Relaxed structures: Ga2AlAsSb2

In Ga2AlAsSb2, every Ga atom was replaced by B or In. Each began in the structure of Ga2AlAsSb2, and the atoms and the lattice relaxed within its symmetry.

In2AlAsSb2 (P3m1), relaxed in PBEsol:
{"group": "P3m1", "cell": {"a": 4.411, "c": 10.868}, "sites": [["Al", "1b", "1/3", "2/3", 0.3202], ["As", "1a", 0, 0, 0.2625], ["In", "1a", 0, 0, 0.019], ["In", "1c", "2/3", "1/3", 0.6631], ["Sb", "1b", "1/3", "2/3", 0.5648], ["Sb", "1c", "2/3", "1/3", 0.9204]]}

In2AlAsSb2 (P3m1), held on the lattice of Ga2AlAsSb2, relaxed in PBEsol:
{"group": "P3m1", "cell": {"a": 4.221, "c": 10.34}, "sites": [["Al", "1b", "1/3", "2/3", 0.3147], ["As", "1a", 0, 0, 0.2685], ["In", "1a", 0, 0, 0.0226], ["In", "1c", "2/3", "1/3", 0.6628], ["Sb", "1b", "1/3", "2/3", 0.5609], ["Sb", "1c", "2/3", "1/3", 0.9204]]}
